Relaxed structures from a DFT study of H on O's site in ZrO2 (P21/c)

They can include metastable forms and reference structures, such as a clean host or a free molecule. Learned potentials proposed many of the starting structures, and made any amorphous part.

A periodic cell (HO95Zr48, charge -1), relaxed in r2SCAN:
144
Lattice="-4.2916 10.4506 -5.2504 -4.2916 -10.4506 -5.2504 -6.8758 0 10.5295" pbc="T T T"
Zr -7.705 0.202 -8.988
O -8.751 -1.387 -7.785
H -6.791 1.025 -7.204
O -6.919 -4.356 -7.061
Zr -10.246 -0.184 -6.746
Zr -8.121 -2.85 -6.344
Zr -8.148 2.326 -6.31
O -6.4 -1.717 -6.057
O -6.351 3.445 -6.084
O -4.544 -9.18 -5.371
O -4.538 -3.955 -5.362
O -4.547 1.264 -5.37
O -4.529 6.495 -5.366
O -9.845 1.308 -5.272
O -9.169 -1.322 -5.128
O -7.357 -3.495 -4.426
O -7.35 1.741 -4.442
O -7.369 6.975 -4.42
Zr -5.63 2.84 -4.161
Zr -5.611 -7.599 -4.138
Zr -10.776 -2.376 -4.144
Zr -5.64 -2.389 -4.141
Zr -5.634 8.05 -4.14
Zr -8.555 0.22 -3.757
Zr -8.551 -5.007 -3.709
Zr -3.404 -5.012 -3.71
Zr -3.394 0.224 -3.723
Zr -8.548 5.446 -3.718
Zr -3.392 5.446 -3.724
O -6.829 -6.096 -3.43
O -11.979 -0.87 -3.41
O -6.811 -0.869 -3.439
O -6.822 4.351 -3.434
O -4.929 -9.102 -2.763
O -10.124 -3.874 -2.719
O -4.973 -3.871 -2.729
O -4.962 1.349 -2.737
O -10.126 1.352 -2.697
O -4.974 6.551 -2.736
O -4.504 -6.565 -2.515
O -9.64 -1.337 -2.496
O -4.483 -1.338 -2.505
O -9.636 3.891 -2.487
O -4.481 3.882 -2.507
O -2.649 -4.361 -1.792
O -7.798 -4.346 -1.79
O -12.948 0.876 -1.784
O -7.782 0.889 -1.816
O -2.639 0.872 -1.806
O -7.791 6.099 -1.792
Zr -6.054 -5.449 -1.512
Zr -11.21 -0.208 -1.507
Zr -6.063 -0.207 -1.52
Zr -6.062 5.001 -1.515
Zr -8.977 -2.824 -1.087
Zr -3.827 -2.827 -1.093
Zr -8.974 2.39 -1.087
Zr -3.819 2.397 -1.091
Zr -8.947 7.637 -1.083
O -7.256 -6.941 -0.79
O -12.41 -1.716 -0.768
O -7.245 -1.728 -0.803
O -2.085 -1.746 -0.82
O -7.242 3.483 -0.799
O -2.081 3.489 -0.818
O -7.216 8.725 -0.803
O -10.563 -3.934 -0.089
O -5.405 -3.949 -0.103
O -10.55 1.274 -0.084
O -5.39 1.272 -0.104
O -10.545 6.505 -0.095
O -5.403 6.474 -0.098
O -10.079 -6.475 0.133
O -4.916 -6.481 0.126
O -10.078 -1.259 0.145
O -4.91 -1.262 0.128
O -10.068 3.962 0.135
O -4.911 3.95 0.125
O -8.226 -3.467 0.839
O -13.37 1.729 0.834
O -8.216 1.739 0.835
O -3.06 1.751 0.822
O -8.222 6.974 0.836
O -8.261 -8.673 0.858
O -13.383 -3.463 0.855
Zr -6.491 -7.606 1.133
Zr -11.655 -2.377 1.135
Zr -6.483 -2.383 1.118
Zr -11.649 2.836 1.123
Zr -6.482 2.831 1.119
Zr -9.408 -4.995 1.543
Zr -9.405 0.231 1.548
Zr -4.22 0.226 1.55
Zr -9.405 5.45 1.542
O -7.68 -6.063 1.838
O -7.675 -0.867 1.83
O -2.492 -0.861 1.811
O -12.83 4.358 1.833
O -7.671 4.359 1.825
O -12.845 -0.83 1.898
O -10.982 -3.868 2.538
O -5.826 -3.87 2.528
O -10.985 1.35 2.541
O -5.822 1.343 2.527
O -10.98 6.574 2.534
O -10.496 -6.565 2.759
O -10.508 -1.335 2.775
O -5.337 -1.336 2.757
O -10.493 3.887 2.759
O -5.35 3.881 2.758
O -10.502 9.108 2.764
O -3.462 0.901 3.448
O -8.66 -4.348 3.476
O -8.656 0.872 3.469
O -8.653 6.105 3.469
Zr -6.914 -0.215 3.745
Zr -6.918 5.015 3.747
Zr -12.068 -5.442 3.752
Zr -6.92 -5.433 3.75
Zr -12.05 -0.233 3.767
Zr -12.084 4.989 3.76
Zr -9.837 -8.057 4.175
Zr -9.835 -2.835 4.186
Zr -9.843 2.402 4.17
Zr -4.668 2.387 4.165
Zr -9.839 7.622 4.173
O -8.105 3.486 4.449
O -8.102 -6.963 4.455
O -8.107 -1.736 4.458
O -6.269 1.274 5.152
O -10.913 -6.489 5.386
O -10.929 -1.266 5.393
O -5.776 -1.261 5.384
O -10.909 3.96 5.397
O -10.929 9.191 5.385
O -9.089 -3.48 6.104
O -9.09 1.748 6.095
Zr -7.349 -2.393 6.375
Zr -7.348 2.837 6.37
Zr -5.114 0.228 6.794
O -8.536 -0.867 7.082
O -8.528 4.362 7.077
O -6.694 1.348 7.784
Zr -7.785 -0.217 9.003

A periodic cell (HO95Zr48, atomic moments summing to 0.7 μB), relaxed in r2SCAN:
144
Lattice="-4.2916 10.4506 -5.2504 -4.2916 -10.4506 -5.2504 -6.8758 0 10.5295" pbc="T T T"
Zr -7.698 0.192 -9.021
O -9.173 1.338 -7.992
O -8.743 -1.346 -7.769
O -6.919 -4.34 -7.06
H -6.875 0.873 -7.117
Zr -10.298 -0.2 -6.751
Zr -8.116 -2.831 -6.345
Zr -8.148 2.371 -6.316
O -6.403 -1.675 -6.052
O -6.346 3.426 -6.098
O -4.535 -9.187 -5.375
O -4.537 -3.954 -5.363
O -4.544 1.251 -5.372
O -4.531 6.491 -5.365
O -9.795 1.285 -5.295
O -9.188 -1.289 -5.123
O -7.342 1.706 -4.462
O -7.35 -3.485 -4.436
O -7.365 6.972 -4.42
Zr -5.627 2.828 -4.159
Zr -5.614 -7.607 -4.139
Zr -10.78 -2.384 -4.137
Zr -5.633 -2.385 -4.139
Zr -5.635 8.051 -4.142
Zr -8.545 -5.002 -3.717
Zr -3.399 -5.011 -3.716
Zr -8.553 0.218 -3.726
Zr -3.39 0.223 -3.722
Zr -8.547 5.443 -3.717
Zr -3.393 5.445 -3.724
O -6.823 -6.096 -3.435
O -11.97 -0.868 -3.413
O -6.819 -0.881 -3.421
O -6.82 4.34 -3.442
O -10.121 -3.876 -2.723
O -4.97 -3.869 -2.732
O -10.122 1.348 -2.7
O -4.962 1.349 -2.737
O -4.968 6.57 -2.733
O -4.507 -6.56 -2.518
O -9.64 -1.339 -2.491
O -4.482 -1.339 -2.506
O -9.634 3.883 -2.495
O -4.482 3.885 -2.508
O -2.651 -4.371 -1.789
O -7.793 -4.341 -1.799
O -12.952 0.87 -1.773
O -7.782 0.887 -1.809
O -2.637 0.873 -1.808
O -7.787 6.098 -1.799
Zr -6.061 -5.442 -1.516
Zr -11.211 -0.211 -1.5
Zr -6.059 -0.213 -1.513
Zr -6.059 5.003 -1.516
Zr -8.974 -2.825 -1.084
Zr -3.825 -2.83 -1.094
Zr -8.974 2.394 -1.083
Zr -3.818 2.4 -1.093
Zr -8.959 7.627 -1.086
O -7.249 -6.949 -0.794
O -12.409 -1.725 -0.774
O -7.245 -1.73 -0.796
O -2.084 -1.749 -0.82
O -7.241 3.487 -0.801
O -2.082 3.489 -0.812
O -7.226 8.72 -0.805
O -5.4 -3.955 -0.102
O -10.559 -3.941 -0.09
O -10.549 1.272 -0.082
O -5.386 1.273 -0.103
O -10.544 6.498 -0.095
O -5.394 6.49 -0.106
O -10.073 -6.482 0.133
O -4.908 -6.492 0.117
O -10.075 -1.262 0.145
O -4.908 -1.265 0.127
O -10.067 3.959 0.135
O -4.911 3.956 0.123
O -8.222 -3.477 0.838
O -8.215 1.74 0.836
O -3.052 1.743 0.823
O -8.22 6.972 0.835
O -8.246 -8.688 0.851
O -13.38 -3.469 0.852
O -13.385 1.736 0.872
Zr -6.49 -7.619 1.124
Zr -11.65 -2.388 1.128
Zr -6.484 -2.389 1.118
Zr -11.646 2.834 1.13
Zr -6.481 2.834 1.118
Zr -9.404 -5.003 1.544
Zr -9.396 0.229 1.543
Zr -4.233 0.224 1.542
Zr -9.403 5.445 1.542
O -7.676 -6.084 1.836
O -7.671 -0.868 1.829
O -2.495 -0.861 1.816
O -12.825 4.363 1.83
O -7.669 4.357 1.826
O -12.836 -0.837 1.888
O -10.978 -3.874 2.536
O -5.826 -3.878 2.529
O -10.992 1.34 2.543
O -5.82 1.344 2.527
O -10.979 6.567 2.535
O -10.497 -6.569 2.764
O -10.499 -1.345 2.776
O -5.337 -1.339 2.756
O -10.493 3.879 2.759
O -5.344 3.884 2.755
O -10.5 9.103 2.762
O -3.469 0.897 3.447
O -8.655 -4.363 3.475
O -8.659 0.868 3.469
O -8.65 6.1 3.467
Zr -6.916 -5.444 3.749
Zr -6.914 -0.217 3.746
Zr -6.915 5.011 3.745
Zr -12.07 -5.441 3.754
Zr -12.009 -0.249 3.765
Zr -12.081 4.991 3.757
Zr -9.838 -8.051 4.175
Zr -9.822 -2.848 4.185
Zr -9.838 2.4 4.173
Zr -4.674 2.393 4.166
Zr -9.837 7.612 4.169
O -8.101 -6.975 4.46
O -8.098 -1.745 4.456
O -8.103 3.484 4.451
O -6.264 1.272 5.153
O -10.919 -6.492 5.39
O -10.917 -1.275 5.39
O -5.772 -1.264 5.384
O -10.919 3.954 5.396
O -10.928 9.184 5.383
O -9.083 -3.484 6.103
O -9.092 1.75 6.097
Zr -7.344 -2.397 6.375
Zr -7.349 2.835 6.373
Zr -5.114 0.224 6.796
O -8.533 -0.869 7.08
O -8.532 4.361 7.082
O -6.691 1.346 7.783
Zr -7.787 -0.22 8.994

A periodic cell (HO47Zr24, charge +1), relaxed in HSE06:
72
Lattice="6.0144 -5.2253 -5.2696 6.0144 5.2253 -5.2696 3.4302 0 10.5104" pbc="T T T"
O 8.557 0.897 -7.104
Zr 10.25 -0.234 -6.792
Zr 7.337 -2.828 -6.367
Zr 7.352 2.388 -6.38
O 9.065 -1.742 -6.07
O 10.915 1.274 -5.397
O 11.389 -1.273 -5.159
O 6.243 3.954 -5.157
O 6.244 -1.272 -5.142
O 8.091 1.753 -4.457
O 8.088 -3.499 -4.422
Zr 9.817 -2.394 -4.166
Zr 9.806 2.827 -4.166
Zr 12.066 0.208 -3.761
Zr 6.913 0.225 -3.741
O 8.642 -0.864 -3.459
O 10.505 1.339 -2.771
O 5.347 1.363 -2.757
O 5.482 -3.87 -2.715
O 5.798 -1.315 -2.513
O 10.962 -1.349 -2.529
O 5.832 3.904 -2.514
H 7.727 -4.352 -1.862
O 12.846 0.896 -1.884
O 2.513 0.888 -1.825
O 7.68 0.891 -1.834
Zr 9.395 -0.219 -1.554
Zr 14.546 -0.227 -1.57
Zr 4.228 -0.2 -1.538
Zr 6.427 -2.757 -1.077
Zr 6.488 2.399 -1.112
O 8.215 -1.788 -0.875
O 3.05 -1.711 -0.781
O 8.19 3.563 -0.81
O 4.925 1.264 -0.124
O 10.086 1.266 -0.143
O 5.396 -1.287 0.109
O 10.517 -1.28 0.103
O 7.271 -3.561 0.699
O 7.261 1.727 0.775
O 12.428 1.705 0.776
Zr 8.968 -2.413 1.07
Zr 8.972 2.835 1.086
Zr 0.885 0.183 1.476
Zr 6.076 0.236 1.513
Zr 11.211 0.212 1.51
O 7.769 -0.913 1.795
O 12.942 -0.882 1.815
O 7.768 4.32 1.822
O 2.616 -0.85 1.874
O 9.639 -3.883 2.48
O 4.477 1.33 2.506
O 9.648 1.338 2.484
O 4.957 -1.355 2.743
O 10.103 -1.347 2.737
O 10.104 3.878 2.726
O 6.818 0.884 3.403
Zr 3.473 -0.27 3.738
Zr 8.538 -0.223 3.709
Zr 5.629 2.395 4.144
Zr 5.651 -2.858 4.154
O 7.34 3.5 4.447
O 7.354 -1.727 4.455
O 9.205 -3.963 5.119
O 4.054 1.247 5.115
O 9.214 1.266 5.113
O 4.539 -1.283 5.366
O 6.377 1.73 6.047
Zr 8.113 -2.384 6.346
Zr 8.094 2.829 6.341
Zr 5.198 0.219 6.78
O 6.908 -0.891 7.081

A periodic cell (HO47Zr24, charge -1), relaxed in HSE06:
72
Lattice="6.0144 -5.2253 -5.2696 6.0144 5.2253 -5.2696 3.4302 0 10.5104" pbc="T T T"
O 8.574 0.945 -7.104
Zr 10.388 -0.167 -6.775
Zr 7.381 -2.82 -6.375
Zr 7.356 2.386 -6.36
O 9.085 -1.707 -6.066
O 10.728 1.329 -5.286
O 6.245 -1.257 -5.152
O 6.219 3.985 -5.151
O 11.409 -1.342 -5.149
O 8.108 -3.517 -4.49
O 8.046 1.782 -4.424
Zr 9.807 -2.381 -4.186
Zr 9.811 2.841 -4.147
Zr 12.058 0.22 -3.82
Zr 6.904 0.218 -3.724
O 8.619 -0.878 -3.436
O 5.361 -3.871 -2.803
O 5.329 1.329 -2.759
O 10.497 1.352 -2.734
O 5.832 3.83 -2.555
O 5.77 -1.343 -2.526
O 10.957 -1.343 -2.536
H 7.826 -4.126 -1.994
O 2.534 0.904 -1.852
O 12.844 0.902 -1.887
O 7.669 0.878 -1.829
Zr 14.54 -0.208 -1.572
Zr 4.247 -0.234 -1.53
Zr 9.391 -0.236 -1.536
Zr 6.436 -2.936 -1.059
Zr 6.476 2.382 -1.112
O 8.241 -1.753 -0.817
O 8.199 3.51 -0.806
O 3.014 -1.67 -0.746
O 4.912 1.258 -0.127
O 10.08 1.264 -0.12
O 5.371 -1.262 0.128
O 10.563 -1.267 0.111
O 7.258 -3.488 0.792
O 7.257 1.706 0.781
O 12.42 1.713 0.759
Zr 8.966 -2.375 1.066
Zr 8.964 2.825 1.093
Zr 0.866 0.21 1.52
Zr 6.05 0.225 1.511
Zr 11.246 0.223 1.541
O 7.759 -0.892 1.827
O 12.952 -0.882 1.813
O 7.777 4.33 1.8
O 2.58 -0.817 1.92
O 9.65 -3.877 2.475
O 4.485 1.339 2.502
O 9.645 1.342 2.499
O 10.104 -1.331 2.735
O 10.097 3.882 2.738
O 4.93 -1.336 2.765
O 6.817 0.901 3.41
Zr 3.414 -0.243 3.745
Zr 8.531 -0.218 3.709
Zr 5.618 2.403 4.136
Zr 5.635 -2.868 4.153
O 7.339 3.505 4.437
O 7.331 -1.702 4.452
O 9.205 -3.935 5.096
O 4.04 1.265 5.114
O 9.2 1.272 5.117
O 4.514 -1.273 5.375
O 6.373 1.72 6.033
Zr 8.121 -2.371 6.339
Zr 8.089 2.835 6.346
Zr 5.195 0.222 6.786
O 6.875 -0.915 7.093

A periodic cell (HO47Zr24, net moment 1 μB), relaxed in HSE06:
72
Lattice="6.0144 -5.2253 -5.2696 6.0144 5.2253 -5.2696 3.4302 0 10.5104" pbc="T T T"
O 8.568 0.911 -7.105
Zr 10.321 -0.198 -6.789
Zr 7.364 -2.822 -6.378
Zr 7.357 2.38 -6.371
O 9.084 -1.724 -6.072
O 10.799 1.291 -5.324
O 6.251 -1.269 -5.154
O 11.408 -1.291 -5.158
O 6.234 3.963 -5.16
O 8.098 -3.501 -4.45
O 8.066 1.769 -4.439
Zr 9.818 -2.387 -4.178
Zr 9.816 2.828 -4.165
Zr 12.058 0.216 -3.774
Zr 6.911 0.215 -3.735
O 8.64 -0.867 -3.452
O 5.42 -3.89 -2.778
O 5.343 1.35 -2.76
O 10.508 1.347 -2.745
O 5.781 -1.333 -2.537
O 10.965 -1.349 -2.533
O 5.847 3.882 -2.533
H 7.725 -4.329 -1.897
O 12.847 0.892 -1.881
O 2.527 0.892 -1.835
O 7.672 0.877 -1.828
Zr 14.548 -0.223 -1.577
Zr 4.245 -0.222 -1.535
Zr 9.391 -0.236 -1.54
Zr 6.44 -2.867 -1.078
Zr 6.489 2.393 -1.118
O 8.249 -1.782 -0.844
O 3.033 -1.698 -0.774
O 8.201 3.545 -0.812
O 4.924 1.272 -0.131
O 10.083 1.26 -0.129
O 5.375 -1.261 0.115
O 10.553 -1.278 0.109
O 7.267 -3.54 0.754
O 7.263 1.719 0.774
O 12.429 1.702 0.768
Zr 8.969 -2.398 1.063
Zr 8.971 2.829 1.088
Zr 0.884 0.192 1.473
Zr 6.065 0.228 1.501
Zr 11.229 0.212 1.522
O 7.766 -0.906 1.807
O 12.948 -0.891 1.819
O 7.769 4.319 1.814
O 2.607 -0.833 1.883
O 9.649 -3.883 2.473
O 4.481 1.332 2.498
O 9.65 1.336 2.489
O 10.106 -1.343 2.732
O 10.103 3.874 2.728
O 4.953 -1.351 2.751
O 6.818 0.889 3.402
Zr 3.461 -0.264 3.732
Zr 8.535 -0.224 3.706
Zr 5.627 2.396 4.139
Zr 5.645 -2.867 4.158
O 7.344 3.498 4.443
O 7.347 -1.72 4.452
O 9.218 -3.956 5.095
O 4.055 1.247 5.111
O 9.208 1.262 5.113
O 4.533 -1.285 5.368
O 6.381 1.72 6.04
Zr 8.123 -2.382 6.342
Zr 8.095 2.83 6.344
Zr 5.202 0.216 6.783
O 6.893 -0.908 7.085

A periodic cell (HO47Zr24, charge +1), relaxed in DD-RSH-CAM:
72
Lattice="6.0144 -5.2253 -5.2696 6.0144 5.2253 -5.2696 3.4302 0 10.5104" pbc="T T T"
O 8.578 0.925 -7.135
Zr 10.247 -0.238 -6.79
Zr 7.343 -2.829 -6.368
Zr 7.36 2.386 -6.383
O 9.048 -1.712 -6.04
O 10.925 1.279 -5.408
O 6.227 -1.275 -5.126
O 11.372 -1.275 -5.146
O 6.225 3.953 -5.142
O 8.108 -3.53 -4.453
O 8.112 1.722 -4.49
Zr 9.811 -2.394 -4.164
Zr 9.797 2.828 -4.162
Zr 12.073 0.211 -3.767
Zr 6.92 0.228 -3.742
O 8.622 -0.896 -3.428
O 10.522 1.333 -2.786
O 5.364 1.36 -2.773
O 5.502 -3.863 -2.728
O 5.776 -1.308 -2.498
O 10.945 -1.348 -2.516
O 5.814 3.908 -2.503
H 7.75 -4.317 -1.873
O 2.531 0.92 -1.857
O 7.699 0.92 -1.867
O 12.867 0.924 -1.916
Zr 9.389 -0.223 -1.552
Zr 14.539 -0.23 -1.57
Zr 4.217 -0.198 -1.535
Zr 6.421 -2.752 -1.073
Zr 6.498 2.398 -1.117
O 3.031 -1.68 -0.752
O 8.186 -1.748 -0.835
O 8.183 3.578 -0.783
O 10.107 1.265 -0.157
O 4.946 1.268 -0.14
O 5.377 -1.293 0.12
O 10.499 -1.284 0.117
O 7.28 -3.579 0.676
O 7.281 1.699 0.744
O 12.449 1.675 0.745
Zr 8.958 -2.41 1.071
Zr 8.966 2.835 1.087
Zr 0.891 0.183 1.475
Zr 6.083 0.238 1.509
Zr 11.217 0.213 1.506
O 7.752 -0.937 1.826
O 12.921 -0.914 1.846
O 7.749 4.291 1.849
O 2.6 -0.874 1.9
O 9.655 -3.885 2.465
O 4.497 1.325 2.491
O 9.668 1.336 2.47
O 10.086 3.881 2.74
O 4.943 -1.358 2.757
O 10.087 -1.345 2.752
O 6.838 0.913 3.372
Zr 3.471 -0.276 3.742
Zr 8.533 -0.226 3.711
Zr 5.633 2.391 4.14
Zr 5.659 -2.865 4.151
O 7.335 -1.699 4.484
O 7.32 3.529 4.477
O 9.224 -3.964 5.105
O 4.072 1.249 5.101
O 9.233 1.268 5.098
O 4.522 -1.286 5.377
O 6.398 1.699 6.015
Zr 8.106 -2.379 6.346
Zr 8.087 2.83 6.344
Zr 5.203 0.222 6.778
O 6.887 -0.919 7.111

A periodic cell (HO47Zr24, charge -1), relaxed in DD-RSH-CAM:
72
Lattice="6.0144 -5.2253 -5.2696 6.0144 5.2253 -5.2696 3.4302 0 10.5104" pbc="T T T"
O 8.586 0.966 -7.129
Zr 10.383 -0.166 -6.774
Zr 7.384 -2.823 -6.375
Zr 7.361 2.385 -6.365
O 9.07 -1.686 -6.038
O 10.746 1.338 -5.295
O 6.227 -1.259 -5.138
O 11.396 -1.339 -5.139
O 6.203 3.983 -5.136
O 8.124 -3.541 -4.517
O 8.063 1.758 -4.452
Zr 9.801 -2.38 -4.183
Zr 9.808 2.838 -4.146
Zr 12.066 0.224 -3.819
Zr 6.908 0.222 -3.728
O 8.604 -0.9 -3.411
O 5.367 -3.87 -2.817
O 5.345 1.323 -2.773
O 10.514 1.348 -2.746
O 5.75 -1.339 -2.514
O 10.94 -1.342 -2.523
O 5.809 3.824 -2.549
H 7.851 -4.088 -2.016
O 2.55 0.929 -1.878
O 7.686 0.904 -1.858
O 12.861 0.923 -1.911
Zr 14.536 -0.211 -1.568
Zr 4.239 -0.233 -1.527
Zr 9.386 -0.237 -1.533
Zr 6.439 -2.933 -1.065
Zr 6.48 2.382 -1.116
O 8.226 -1.722 -0.786
O 8.194 3.518 -0.783
O 2.999 -1.65 -0.724
O 4.931 1.261 -0.142
O 10.097 1.265 -0.133
O 5.351 -1.264 0.142
O 10.548 -1.271 0.124
O 12.436 1.688 0.733
O 7.271 -3.505 0.771
O 7.272 1.683 0.755
Zr 8.961 -2.371 1.07
Zr 8.959 2.824 1.096
Zr 0.871 0.209 1.521
Zr 6.055 0.227 1.508
Zr 11.25 0.223 1.539
O 12.933 -0.907 1.839
O 7.76 4.305 1.826
O 7.744 -0.913 1.853
O 2.57 -0.835 1.941
O 9.665 -3.88 2.463
O 4.505 1.336 2.488
O 9.661 1.339 2.486
O 10.088 -1.33 2.749
O 4.916 -1.34 2.776
O 10.079 3.884 2.751
O 6.835 0.925 3.383
Zr 3.414 -0.25 3.749
Zr 8.527 -0.22 3.713
Zr 5.642 -2.873 4.15
Zr 5.622 2.399 4.133
O 7.314 -1.679 4.478
O 7.321 3.528 4.463
O 9.219 -3.933 5.084
O 4.056 1.267 5.101
O 9.217 1.275 5.102
O 4.498 -1.275 5.388
O 6.39 1.694 6.006
Zr 8.112 -2.367 6.342
Zr 8.083 2.836 6.35
Zr 5.199 0.225 6.784
O 6.854 -0.939 7.121

A periodic cell (HO47Zr24, net moment 1 μB), relaxed in DD-RSH-CAM:
72
Lattice="6.0144 -5.2253 -5.2696 6.0144 5.2253 -5.2696 3.4302 0 10.5104" pbc="T T T"
O 8.583 0.935 -7.132
Zr 10.313 -0.199 -6.786
Zr 7.369 -2.824 -6.38
Zr 7.363 2.378 -6.375
O 9.067 -1.699 -6.045
O 10.811 1.292 -5.333
O 6.233 -1.273 -5.14
O 11.393 -1.289 -5.147
O 6.217 3.96 -5.145
O 8.117 -3.53 -4.478
O 8.085 1.742 -4.47
Zr 9.814 -2.385 -4.176
Zr 9.812 2.826 -4.166
Zr 12.066 0.221 -3.775
Zr 6.915 0.218 -3.738
O 8.623 -0.894 -3.425
O 5.432 -3.891 -2.793
O 5.36 1.349 -2.775
O 10.526 1.343 -2.758
O 5.757 -1.323 -2.529
O 10.948 -1.348 -2.52
O 5.827 3.884 -2.521
H 7.745 -4.301 -1.913
O 2.544 0.921 -1.865
O 7.69 0.905 -1.859
O 12.866 0.915 -1.907
Zr 14.542 -0.227 -1.575
Zr 4.236 -0.222 -1.533
Zr 9.387 -0.238 -1.538
Zr 6.44 -2.857 -1.08
Zr 6.496 2.393 -1.122
O 8.235 -1.746 -0.809
O 8.192 3.56 -0.787
O 3.015 -1.673 -0.748
O 4.943 1.277 -0.147
O 10.102 1.261 -0.142
O 5.352 -1.26 0.13
O 10.539 -1.283 0.124
O 7.28 -3.561 0.732
O 7.28 1.695 0.745
O 12.447 1.675 0.741
Zr 8.962 -2.396 1.066
Zr 8.965 2.83 1.091
Zr 0.887 0.192 1.469
Zr 6.071 0.231 1.498
Zr 11.234 0.213 1.519
O 7.75 -0.929 1.835
O 12.929 -0.918 1.848
O 7.752 4.292 1.841
O 2.593 -0.857 1.906
O 9.666 -3.887 2.46
O 4.499 1.327 2.484
O 9.667 1.334 2.475
O 10.089 -1.341 2.747
O 10.085 3.877 2.742
O 4.94 -1.354 2.764
O 6.836 0.915 3.374
Zr 3.462 -0.274 3.736
Zr 8.53 -0.226 3.709
Zr 5.633 2.392 4.137
Zr 5.653 -2.872 4.156
O 7.329 -1.695 4.48
O 7.326 3.524 4.471
O 9.236 -3.956 5.082
O 4.073 1.248 5.096
O 9.225 1.265 5.098
O 4.518 -1.289 5.382
O 6.4 1.693 6.011
Zr 8.115 -2.378 6.345
Zr 8.087 2.832 6.347
Zr 5.207 0.219 6.78
O 6.871 -0.933 7.113
